Relaxed structures: NbMoN2

In NbMoN2, every Nb atom was replaced by Ti, V, Ru or Ta. Each began in the structure of NbMoN2, and the atoms and the lattice relaxed within its symmetry.

VMoN2 (P3m1), relaxed in PBE (VASP):
{"group": "P3m1", "cell": {"a": 2.811, "c": 11.006}, "sites": [["Mo", "1a", 0, 0, 0.4931], ["Mo", "1a", 0, 0, 0.7561], ["N", "1b", "1/3", "2/3", 0.6309], ["N", "1b", "1/3", "2/3", 0.8835], ["N", "1c", "2/3", "1/3", 0.1255], ["N", "1c", "2/3", "1/3", 0.3619], ["V", "1a", 0, 0, 0.0053], ["V", "1a", 0, 0, 0.2436]]}

RuMoN2 (P3m1), unstable to distortion according to a learned potential, relaxed in PBE (VASP):
{"group": "P3m1", "cell": {"a": 2.903, "c": 11.282}, "sites": [["Mo", "1a", 0, 0, 0.4961], ["Mo", "1a", 0, 0, 0.7512], ["N", "1b", "1/3", "2/3", 0.6343], ["N", "1b", "1/3", "2/3", 0.8633], ["N", "1c", "2/3", "1/3", 0.1071], ["N", "1c", "2/3", "1/3", 0.3876], ["Ru", "1a", 0, 0, 0.0149], ["Ru", "1a", 0, 0, 0.2456]]}

TaMoN2 (P3m1), relaxed in PBE (VASP):
{"group": "P3m1", "cell": {"a": 2.901, "c": 11.557}, "sites": [["Mo", "1a", 0, 0, 0.5013], ["Mo", "1a", 0, 0, 0.7463], ["N", "1b", "1/3", "2/3", 0.6291], ["N", "1b", "1/3", "2/3", 0.8668], ["N", "1c", "2/3", "1/3", 0.1289], ["N", "1c", "2/3", "1/3", 0.3764], ["Ta", "1a", 0, 0, 0.253], ["Ta", "1a", 0, 0, 0.9981]]}

VMoN2 (P3m1), held on the lattice of NbMoN2, relaxed in PBE (VASP):
{"group": "P3m1", "cell": {"a": 2.901, "c": 11.521}, "sites": [["Mo", "1a", 0, 0, 0.4909], ["Mo", "1a", 0, 0, 0.7559], ["N", "1b", "1/3", "2/3", 0.6358], ["N", "1b", "1/3", "2/3", 0.8798], ["N", "1c", "2/3", "1/3", 0.1256], ["N", "1c", "2/3", "1/3", 0.3642], ["V", "1a", 0, 0, 0.0052], ["V", "1a", 0, 0, 0.2426]]}
